Relaxed structures: Rb4KNaSb2

In Rb4KNaSb2, one Sb atom in 8 (next to 3 K and 8 Rb) was replaced by As or Sn. All runs used one cell of 32 atoms, in which the atoms and the lattice relaxed.

Rb4KNaSb2 (P-6m2), relaxed in HSE06 (VASP):
{"group": "P-6m2", "cell": {"a": 5.977, "c": 11.49}, "sites": [["K", "1c", "1/3", "2/3", 0], ["Na", "1d", "1/3", "2/3", 0.5], ["Rb", "2g", 0, 0, 0.1657], ["Rb", "2i", "2/3", "1/3", 0.3361], ["Sb", "1b", 0, 0, 0.5], ["Sb", "1e", "2/3", "1/3", 0]]}

As substituting for Sb (next to 3 K and 8 Rb) in Rb4KNaSb2 (P-6m2), 1 in 8, relaxed in r2SCAN (VASP):
{"group": "P-6m2", "cell": {"a": 11.864, "c": 11.426}, "sites": [["As", "1a", 0, 0, 0], ["K", "1c", "1/3", "2/3", 0], ["K", "3j", 0.3228, 0.1614, 0], ["Na", "1d", "1/3", "2/3", 0.5], ["Na", "3k", 0.3327, 0.1663, 0.5], ["Rb", "2g", 0, 0, 0.3318], ["Rb", "2i", "2/3", "1/3", 0.1636], ["Rb", "6n", 0.1646, 0.3292, 0.1644], ["Rb", "6n", 0.5002, 0.0004, 0.3358], ["Sb", "1f", "2/3", "1/3", 0.5], ["Sb", "3j", 0.5006, 0.0011, 0], ["Sb", "3k", 0.1661, 0.3322, 0.5]]}

As substituting for Sb (next to 3 K and 8 Rb) in Rb4KNaSb2 (P-6m2), 1 in 8, relaxed in PBEsol (VASP):
{"group": "P-6m2", "cell": {"a": 11.745, "c": 11.28}, "sites": [["As", "1a", 0, 0, 0], ["K", "1c", "1/3", "2/3", 0], ["K", "3j", 0.323, 0.1615, 0], ["Na", "1d", "1/3", "2/3", 0.5], ["Na", "3k", 0.3328, 0.1664, 0.5], ["Rb", "2g", 0, 0, 0.3316], ["Rb", "2i", "2/3", "1/3", 0.1641], ["Rb", "6n", 0.165, 0.3299, 0.1651], ["Rb", "6n", 0.5001, 0.0003, 0.3355], ["Sb", "1f", "2/3", "1/3", 0.5], ["Sb", "3j", 0.5006, 0.0011, 0], ["Sb", "3k", 0.1662, 0.3324, 0.5]]}

As substituting for Sb (next to 3 K and 8 Rb) in Rb4KNaSb2 (P-6m2), 1 in 8, relaxed in HSE06 (VASP):
{"group": "P-6m2", "cell": {"a": 11.869, "c": 11.446}, "sites": [["As", "1a", 0, 0, 0], ["K", "1e", "2/3", "1/3", 0], ["K", "3j", 0.1615, 0.323, 0], ["Na", "1f", "2/3", "1/3", 0.5], ["Na", "3k", 0.1664, 0.3328, 0.5], ["Rb", "2g", 0, 0, 0.3322], ["Rb", "2h", "1/3", "2/3", 0.1637], ["Rb", "6n", 0.0004, 0.5002, 0.3358], ["Rb", "6n", 0.3298, 0.1649, 0.1648], ["Sb", "1d", "1/3", "2/3", 0.5], ["Sb", "3j", 0.0011, 0.5005, 0], ["Sb", "3k", 0.3323, 0.1662, 0.5]]}

Sn substituting for Sb (next to 3 K and 8 Rb) in Rb4KNaSb2 (P-6m2), 1 in 8, spin-polarized, relaxed in r2SCAN (VASP):
{"group": "P-6m2", "cell": {"a": 11.969, "c": 11.606}, "sites": [["K", "1c", "1/3", "2/3", 0], ["K", "3j", 0.336, 0.168, 0], ["Na", "1d", "1/3", "2/3", 0.5], ["Na", "3k", 0.3336, 0.1668, 0.5], ["Rb", "2g", 0, 0, 0.3412], ["Rb", "2i", "2/3", "1/3", 0.1667], ["Rb", "6n", 0.1695, 0.339, 0.1699], ["Rb", "6n", 0.5007, 0.0013, 0.3377], ["Sb", "1f", "2/3", "1/3", 0.5], ["Sb", "3j", 0.5001, 0.0002, 0], ["Sb", "3k", 0.1676, 0.3351, 0.5], ["Sn", "1a", 0, 0, 0]]}

Sn substituting for Sb (next to 3 K and 8 Rb) in Rb4KNaSb2 (P-6m2), 1 in 8, spin-polarized, relaxed in PBEsol (VASP):
{"group": "P-6m2", "cell": {"a": 11.849, "c": 11.45}, "sites": [["K", "1e", "2/3", "1/3", 0], ["K", "3j", 0.1679, 0.3358, 0], ["Na", "1f", "2/3", "1/3", 0.5], ["Na", "3k", 0.1665, 0.3331, 0.5], ["Rb", "2g", 0, 0, 0.3402], ["Rb", "2h", "1/3", "2/3", 0.1673], ["Rb", "6n", 0.0015, 0.5007, 0.3375], ["Rb", "6n", 0.3387, 0.1693, 0.1706], ["Sb", "1d", "1/3", "2/3", 0.5], ["Sb", "3j", 0.0003, 0.5002, 0], ["Sb", "3k", 0.3351, 0.1676, 0.5], ["Sn", "1a", 0, 0, 0]]}
